Crystal record: NbTa2Ag (P4/mmm)

NbTa2Ag was derived from NbMo2Ag (P4/mmm; itself made from Mo by substitution) by replacing Mo by Ta.

Method
The DFT code relaxed the cell in PBEsol, with the DFT code's soft PAW datasets, plane waves to 420 eV, Gaussian smearing of 0.1 eV. A copy was also relaxed with the machine-learned potential PET-OMAD-S.

Computing times, on virtual CPUs of a shared Intel Xeon (Granite Rapids) server
Method | k-points | One run
PBEsol | 12×12×7 | 27 s on 1 CPU
r2SCAN | 12×12×7 | 2.6 min on 1 CPU
PET-OMAD-S | n/a | under 1 s on 1 CPU
One run is the wall time to compute the 4-atom cell from scratch, at fixed geometry with those k-points, plus any analysis of its bands, orbitals and charges, which differs between methods.

The plasma energy is the unscreened one, from the bands' slopes on the Fermi surface, which was sampled on a fine grid of its own, and not on the k-mesh. It is not the plasmon's energy, which is shifted by transitions between bands. Among metals that have been measured, Drude fits to optical data mostly come within 10% of such values for simple and noble metals. They are up to about 40% lower for transition metals and their compounds, and lower still for strongly correlated ones. The mean over directions is a root mean square. Spin-orbit coupling can matter with Ta: in tests on metals with 5d elements, it lowered the plasma energy by 5% typically and 17% at most. The resistivity is only the part that phonons cause in a perfect, ordered crystal, by the Boltzmann equation with harmonic phonons and no thermal expansion. In tests, half of 39 compounds measured 1.2 to 2 times PBEsol's, in part from their defects. A third measured more, carbides often several times as much, and a few somewhat less. Spin-orbit coupling is left out, and can matter with Ta: in tests with Ta, W, Re, Ir and Pt, leaving it out put the resistivity 4 to 36% low. The mean over directions is the inverse of the mean conductivity, and is near a polycrystal's value.

Structure
The crystal is tetragonal (P4/mmm). Its primitive cell in extended XYZ format, in Å:
4
Lattice="3.3389 0 0 0 3.3389 0 0 0 6.2536" pbc="T T T"
Nb 0 0 0
Ta 1.669 1.669 1.477
Ta 1.669 1.669 4.776
Ag 0 0 3.127

Properties
Method | Formation energy (eV/atom) | Volume per atom (Å³) | Resistivity from phonons at 300 K (mean over directions), in μΩ cm | Drude plasma energy (mean over directions), in eV
PBEsol | 0.173 | 17.43 | 25.6 | 5.16
PET-OMAD-S | 0.163 | 17.43 | n/a | n/a

It has no band gap in PBEsol.

Stability
At 0 K, PBEsol finds no imaginary vibration in a supercell of 72 atoms. In PBEsol it is unstable against its elements.